Crystal record: Zn3ZrTi2N6 (P31m)

This crystal was modelled from ZnZrN2 (P3m1) by replacing 66.7% of the Zr by Ti in an ordered pattern.

How was it computed?
We optimised the atoms and lattice with plane-wave r2SCAN, keeping the symmetry. We then ran the hybrid HSE06 on the result. For comparison we relaxed it with PBEsol.

Computing times, on virtual CPUs of a shared AMD EPYC server
Method | k-points | One run
r2SCAN | 5×5×5 | 41 s on 1 CPU
PBEsol | 5×5×5 | 31 s on 1 CPU
HSE06 | 3×3×3 | 54 s on 1 CPU
LC-ωPBE | 3×3×3 | 80 s on 1 CPU
One run is the wall time to compute the 12-atom cell from scratch, at fixed geometry with those k-points, plus any analysis of its bands, orbitals and charges, which differs between methods.

A static permittivity above about 25 can be sensitive to the pseudopotential for Ti. Programs then differ by 10 to 40%, and two that agree can share an error.

What does the calculation predict?
Method | Band gap (eV) | Formation energy (eV/atom) | Volume per atom (Å³) | Mean static permittivity
r2SCAN | 1.69 | −1.046 | 11.17 | 126.3
HSE06 | 2.52 | n/a | n/a | n/a
PBEsol | 1.38 | −0.947 | 10.99 | 100.8

In r2SCAN the gap is indirect; the valence edge is mainly N p; the conduction edge is mainly Ti d. LC-ωPBE typically makes a semiconductor's gap 4.5 eV too wide. The hybrid LC-ωPBE in a DFT program disagrees on the band gap, giving 7.32 eV.

What is known of its stability?
At 0 K, r2SCAN finds no imaginary vibration at the zone centre, though the machine-learned potential PET-OMat-S+D3(BJ) finds it unstable against strain. Its r2SCAN energy of mixing from ZnZrN2 and ZnTiN2 in the P3m1 structure is +11 meV/atom.

Where are the atoms?
The crystal is trigonal, P31m (No. 157), with a = 5.443 Å, c = 5.223 Å. Its sites are N 3c (0, 0.6464, 0.627), 3c (0, 0.3365, 0.196); Zn 3c (0, 0.6607, 0.998); Ti 2b (1/3, 2/3, 0.452); Zr 1a (0, 0, 0.443).